Relaxed structures: BiSbSeTe2

In BiSbSeTe2, one Bi atom in 6 (next to 3 Se and 3 Te) was replaced by Ge, Cd or Sn. All runs used one cell of 30 atoms, in which the atoms and the lattice relaxed.

BiSbSeTe2 (Cm), relaxed in r2SCAN+D3(BJ) (VASP):
{"group": "Cm", "cell": {"a": 7.377, "b": 4.256, "c": 20.358, "beta": 96.97}, "sites": [["Bi", "2a", 0.1959, 0.5, 0.0886], ["Bi", "2a", 0.2052, 0, 0.6136], ["Sb", "2a", 0.2944, 0, 0.8858], ["Sb", "2a", 0.304, 0.5, 0.4109], ["Se", "2a", 0.1049, 0.5, 0.8167], ["Se", "2a", 0.3965, 0.5, 0.6872], ["Te", "2a", 0.0034, 0.5, 0.5092], ["Te", "2a", 0.1086, 0, 0.3263], ["Te", "2a", 0.3927, 0, 0.1774], ["Te", "2a", 0.4944, 0.5, 0.9843]]}

BiSbSeTe2 (Cm), relaxed in rev-vdW-DF2 (VASP):
{"group": "Cm", "cell": {"a": 7.435, "b": 4.289, "c": 20.044, "beta": 97.14}, "sites": [["Bi", "2a", 0.2942, 0.5, 0.3842], ["Bi", "2a", 0.3033, 0, 0.9095], ["Sb", "2a", 0.1968, 0, 0.5911], ["Sb", "2a", 0.2062, 0.5, 0.1163], ["Se", "2a", 0.1018, 0, 0.3083], ["Se", "2a", 0.3968, 0, 0.1878], ["Te", "2a", 0.0056, 0, 0.0156], ["Te", "2a", 0.1055, 0.5, 0.8182], ["Te", "2a", 0.3932, 0.5, 0.6782], ["Te", "2a", 0.4967, 0, 0.4907]]}

Ge substituting for Bi (next to 3 Se and 3 Te) in BiSbSeTe2 (Cm), 1 in 6, relaxed in r2SCAN+D3(BJ) (VASP):
30
Lattice="0.022 7.2773 0.0032 6.3353 3.6577 0.0064 -2.126 -1.2275 -20.2846" pbc="T T T"
Te -0.003 2.427 -19.938
Te 2.13 6.073 -19.936
Te 4.241 9.706 -19.932
Sb -0.026 -0.014 -17.937
Sb 2.094 3.63 -17.934
Sb 4.213 7.275 -17.926
Se 2.08 1.219 -16.498
Se 4.215 4.836 -16.495
Se 0.013 4.851 -16.497
Se -0.105 2.495 -13.917
Se 2.246 6.14 -13.911
Se 4.249 9.584 -13.911
Ge 4.25 7.297 -12.568
Bi 0.002 0.003 -12.487
Bi 2.123 3.646 -12.484
Te -0.002 4.842 -10.311
Te 4.215 4.857 -10.307
Te 2.119 8.486 -10.307
Sb -0.003 2.401 -8.383
Sb 4.197 2.442 -8.379
Sb 2.084 6.046 -8.382
Te 2.082 3.628 -6.633
Te -0.012 7.254 -6.633
Te 4.202 7.269 -6.619
Te 0.038 4.865 -3.612
Te 4.256 4.881 -3.614
Te 2.161 8.51 -3.614
Bi 0.019 2.43 -1.797
Bi 4.233 2.446 -1.794
Bi 2.137 6.077 -1.791

Ge substituting for Bi (next to 3 Se and 3 Te) in BiSbSeTe2 (Cm), 1 in 6, relaxed in rev-vdW-DF2 (VASP):
30
Lattice="0.023 7.3298 0.005 6.3824 3.6849 0.0101 -2.1507 -1.2417 -19.9686" pbc="T T T"
Te -0.014 2.438 -19.63
Te 2.134 6.11 -19.623
Te 4.263 9.77 -19.62
Sb -0.038 -0.021 -17.61
Sb 2.098 3.649 -17.605
Sb 4.231 7.32 -17.589
Se 2.079 1.219 -16.141
Se 0 4.878 -16.139
Se 4.23 4.862 -16.136
Se -0.112 2.516 -13.768
Se 2.269 6.188 -13.763
Se 4.281 9.646 -13.758
Ge 4.275 7.346 -12.351
Bi -0.001 0.001 -12.334
Bi 2.136 3.671 -12.329
Te -0.023 4.864 -10.179
Te 4.248 4.921 -10.172
Te 2.161 8.535 -10.172
Sb 0.006 2.415 -8.221
Sb 4.229 2.469 -8.216
Sb 2.093 6.086 -8.221
Te 2.101 3.654 -6.439
Te -0.009 7.309 -6.439
Te 4.235 7.323 -6.448
Te 0.036 4.899 -3.645
Te 4.286 4.915 -3.648
Te 2.175 8.571 -3.648
Bi 0.012 2.442 -1.806
Bi 4.256 2.461 -1.801
Bi 2.148 6.118 -1.8

Cd substituting for Bi (next to 3 Se and 3 Te) in BiSbSeTe2 (Cm), 1 in 6, relaxed in r2SCAN+D3(BJ) (VASP):
30
Lattice="0.0099 7.3007 0.0036 6.3375 3.6589 0.0072 -2.1288 -1.2291 -20.2758" pbc="T T T"
Te -0.009 2.42 -19.954
Te 4.207 2.435 -19.95
Te 2.1 6.076 -19.957
Sb -0.03 -0.014 -17.949
Sb 2.089 3.634 -17.946
Sb 4.208 7.293 -17.944
Se -0.029 4.847 -16.523
Se 4.208 4.865 -16.524
Se 2.105 8.506 -16.524
Se 0 2.434 -13.865
Se 2.112 6.082 -13.882
Se 4.234 9.736 -13.857
Cd 4.216 7.297 -12.662
Bi 2.112 3.652 -12.437
Bi 0.007 7.298 -12.437
Te -0.043 4.839 -10.271
Te 4.226 4.936 -10.278
Te 2.176 8.487 -10.278
Sb 2.088 6.069 -8.352
Sb 0.018 2.418 -8.345
Sb 4.219 2.459 -8.341
Te -0.01 -0.004 -6.595
Te 2.107 3.647 -6.592
Te 4.222 7.301 -6.615
Te 0.015 4.872 -3.631
Te 4.234 4.878 -3.622
Te 2.13 8.523 -3.622
Bi 0.001 2.437 -1.817
Bi 2.117 6.086 -1.8
Bi 4.237 9.736 -1.809

Cd substituting for Bi (next to 3 Se and 3 Te) in BiSbSeTe2 (Cm), 1 in 6, relaxed in rev-vdW-DF2 (VASP):
30
Lattice="0.0022 7.3634 0.0036 6.3802 3.6836 0.0071 -2.1432 -1.2374 -19.9315" pbc="T T T"
Te -0.014 2.438 -19.606
Te 4.232 2.452 -19.603
Te 2.107 6.124 -19.612
Sb -0.028 -0.013 -17.586
Sb 2.102 3.665 -17.583
Sb 4.231 7.351 -17.585
Se -0.033 4.889 -16.126
Se 4.231 4.904 -16.131
Se 2.112 8.574 -16.131
Se -0.013 2.463 -13.725
Se 2.142 6.145 -13.738
Se 4.256 9.803 -13.718
Cd 4.249 7.361 -12.444
Bi -0.001 0 -12.277
Bi 2.127 3.681 -12.273
Te -0.063 4.872 -10.14
Te 4.251 4.971 -10.136
Te 2.18 8.558 -10.136
Sb 0.019 2.439 -8.181
Sb 4.249 2.48 -8.177
Sb 2.098 6.119 -8.185
Te -0.008 0.001 -6.407
Te 2.124 3.675 -6.403
Te 4.244 7.358 -6.433
Te 0.005 4.911 -3.657
Te 4.256 4.913 -3.645
Te 2.132 8.591 -3.645
Bi -0.002 2.458 -1.818
Bi 2.121 6.132 -1.797
Bi 4.258 9.815 -1.811

Sn substituting for Bi (next to 3 Se and 3 Te) in BiSbSeTe2 (Cm), 1 in 6, spin-polarized, relaxed in r2SCAN+D3(BJ) (VASP):
30
Lattice="0.0009 7.3486 0.0012 6.3655 3.6751 0.0023 -2.1268 -1.2279 -20.1236" pbc="T T T"
Te -0.019 2.449 -19.795
Te 2.124 6.125 -19.798
Te 4.234 9.783 -19.793
Sb -0.013 -0.004 -17.806
Sb 2.112 3.666 -17.805
Sb 4.238 7.346 -17.8
Se 2.091 1.235 -16.392
Se 0.007 4.903 -16.39
Se 4.237 4.868 -16.391
Se -0.078 2.497 -13.807
Se 2.21 6.174 -13.811
Se 4.247 9.707 -13.804
Bi 0.005 0.004 -12.358
Bi 2.128 3.677 -12.357
Sn 4.248 7.351 -12.345
Te -0.003 4.897 -10.266
Te 4.245 4.906 -10.267
Te 2.129 8.571 -10.267
Sb 0.009 2.443 -8.286
Sb 4.243 2.461 -8.285
Sb 2.111 6.118 -8.297
Te 2.119 3.676 -6.568
Te 0.001 7.345 -6.568
Te 4.242 7.348 -6.561
Te -0.002 4.897 -3.591
Te 4.242 4.901 -3.598
Te 2.123 8.571 -3.598
Bi -0.004 2.446 -1.796
Bi 4.238 2.448 -1.795
Bi 2.122 6.124 -1.789

Sn substituting for Bi (next to 3 Se and 3 Te) in BiSbSeTe2 (Cm), 1 in 6, spin-polarized, relaxed in rev-vdW-DF2 (VASP):
30
Lattice="0.0011 7.4046 0.0024 6.4142 3.7033 0.0047 -2.149 -1.2407 -19.8311" pbc="T T T"
Te -0.021 2.462 -19.512
Te 2.132 6.167 -19.511
Te 4.261 9.858 -19.507
Sb -0.018 -0.009 -17.507
Sb 2.121 3.691 -17.505
Sb 4.263 7.397 -17.501
Se 2.106 1.234 -16.065
Se -0.004 4.934 -16.062
Se 4.261 4.909 -16.063
Se -0.05 2.497 -13.702
Se 2.197 6.204 -13.706
Se 4.277 9.815 -13.698
Bi 0.003 0.003 -12.222
Bi 2.142 3.704 -12.22
Sn 4.279 7.406 -12.21
Te -0.005 4.933 -10.108
Te 4.274 4.938 -10.106
Te 2.138 8.637 -10.106
Sb 0.002 2.461 -8.122
Sb 4.271 2.474 -8.119
Sb 2.125 6.163 -8.13
Te 2.13 3.7 -6.375
Te -0.006 7.399 -6.375
Te 4.266 7.399 -6.369
Te 0.001 4.937 -3.625
Te 4.279 4.941 -3.631
Te 2.143 8.639 -3.631
Bi 0 2.464 -1.809
Bi 4.272 2.47 -1.807
Bi 2.14 6.172 -1.799
